Relaxed structures: In4PAs3

Films of In4PAs3 were cut with (010), (100) or (110) faces. Each has the bulk's composition, and bare surfaces. Indices refer to the conventional cell of the ordered crystal (Pmn21). On the cubic axes of the simpler crystal in which P and As aren't told apart, (010) is of the type {110}, (100) is of the type {110} and (110) is of the type {530}. The in-plane lattice was held at the bulk's, and all atoms relaxed.

The (010) surface of In4PAs3 (Pmn21), 17.1 Å film, relaxed in HSE06:
16
Lattice="6.0481 0 0 0 4.2836 0 0 0 27.9343" pbc="T T F"
As 5.943 0 6.211
In 1.178 2.142 6.964
In 4.654 0 8.537
As 3.117 2.142 8.705
As 0.051 0 10.789
In 1.604 2.142 10.893
In 4.549 0 12.933
P 3.097 2.142 12.966
P 0.073 0 14.968
In 1.525 2.142 15.001
In 4.628 0 17.041
As 3.075 2.142 17.146
As 0.093 0 19.229
In 1.63 2.142 19.397
In 4.202 0 20.97
As 2.919 2.142 21.723

The (010) surface of In4PAs3 (Pmn21), 17.1 Å film, relaxed in PBEsol:
16
Lattice="6.0286 0 0 0 4.2667 0 0 0 27.9343" pbc="T T F"
As 5.915 0 6.23
In 1.162 2.133 7.013
In 4.647 0 8.556
As 3.112 2.133 8.734
As 0.052 0 10.8
In 1.601 2.133 10.912
In 4.534 0 12.935
P 3.091 2.133 12.976
P 0.077 0 14.958
In 1.52 2.133 14.999
In 4.615 0 17.022
As 3.067 2.133 17.134
As 0.098 0 19.2
In 1.633 2.133 19.378
In 4.176 0 20.922
As 2.9 2.133 21.704

The (010) surface of In4PAs3 (Pmn21), 17.1 Å film, relaxed in r2SCAN:
16
Lattice="6.0488 0 0 0 4.2851 0 0 0 27.9343" pbc="T T F"
As 5.939 0 6.207
In 1.174 2.143 6.961
In 4.655 0 8.535
As 3.117 2.143 8.702
As 0.053 0 10.786
In 1.605 2.143 10.891
In 4.552 0 12.931
P 3.1 2.143 12.966
P 0.075 0 14.968
In 1.528 2.143 15.003
In 4.629 0 17.043
As 3.077 2.143 17.148
As 0.093 0 19.233
In 1.631 2.143 19.4
In 4.198 0 20.974
As 2.915 2.143 21.728

The (110) surface of In4PAs3 (Pmn21), 8.3 Å film, relaxed in HSE06:
32
Lattice="6.0481 0 0 0 17.6668 0 0 0 20.7894" pbc="T T F"
As 4.972 5.011 6.892
P 3.487 10.803 6.912
As 5.776 0.159 7.035
In 2.602 13.241 7.168
In 4.435 2.423 7.583
In 4.435 15.561 7.754
In 2.188 8.942 7.953
As 3.202 6.373 8.168
As 0.176 13.497 8.36
In 1.019 4.771 8.666
In 4.896 11.273 8.996
As 2.439 2.607 9.243
In 0.954 0.382 9.391
P 0.323 9.235 9.722
As 2.856 16.188 9.811
In 4.623 7.262 10.277
In 1.599 14.032 10.512
As 5.88 5.107 10.978
P 3.347 12.059 11.068
In 3.978 3.245 11.398
As 5.463 1.02 11.546
In 1.872 10.021 11.794
In 4.043 16.524 12.123
As 3.201 7.797 12.43
As 0.178 14.921 12.621
In 5.213 12.352 12.836
In 1.411 5.733 13.035
In 1.411 1.205 13.207
In 5.626 8.054 13.622
As 2.752 3.469 13.754
P 0.463 10.491 13.877
As 1.948 16.283 13.898

The (110) surface of In4PAs3 (Pmn21), 8.3 Å film, relaxed in PBEsol:
32
Lattice="6.0286 0 0 0 17.6157 0 0 0 20.7894" pbc="T T F"
As 4.944 4.984 6.907
P 3.49 10.762 6.927
As 5.769 0.154 7.042
In 2.624 13.199 7.23
In 4.437 2.411 7.622
In 4.439 15.52 7.779
In 2.195 8.909 7.984
As 3.18 6.338 8.181
As 0.171 13.456 8.354
In 0.996 4.742 8.668
In 4.881 11.233 9.013
As 2.414 2.585 9.256
In 0.931 0.365 9.406
P 0.322 9.202 9.738
As 2.838 16.139 9.808
In 4.596 7.252 10.278
In 1.582 13.981 10.512
As 5.852 5.094 10.981
P 3.336 12.031 11.051
In 3.946 3.252 11.384
As 5.428 1.032 11.534
In 1.867 10 11.776
In 4.011 16.491 12.122
As 3.185 7.777 12.435
As 0.166 14.895 12.608
In 5.209 12.324 12.805
In 1.425 5.713 13.01
In 1.423 1.206 13.167
In 5.639 8.034 13.559
As 2.755 3.463 13.747
P 0.476 10.471 13.862
As 1.93 16.248 13.882

The (110) surface of In4PAs3 (Pmn21), 8.3 Å film, relaxed in r2SCAN:
32
Lattice="6.0488 0 0 0 17.6727 0 0 0 20.7894" pbc="T T F"
As 4.98 5.011 6.887
P 3.481 10.814 6.91
As 5.788 0.156 7.036
In 2.596 13.259 7.158
In 4.448 2.424 7.582
In 4.436 15.57 7.75
In 2.182 8.948 7.947
As 3.2 6.379 8.159
As 0.171 13.506 8.36
In 1.024 4.768 8.663
In 4.889 11.282 8.996
As 2.444 2.602 9.24
In 0.957 0.378 9.395
P 0.316 9.238 9.719
As 2.86 16.19 9.812
In 4.617 7.266 10.273
In 1.593 14.035 10.517
As 5.884 5.112 10.977
P 3.34 12.063 11.07
In 3.982 3.25 11.394
As 5.468 1.027 11.549
In 1.865 10.019 11.793
In 4.048 16.534 12.127
As 3.196 7.795 12.43
As 0.175 14.922 12.631
In 5.207 12.353 12.843
In 1.412 5.732 13.039
In 1.424 1.205 13.208
In 5.621 8.043 13.631
As 2.764 3.472 13.753
P 0.457 10.487 13.88
As 1.956 16.29 13.903
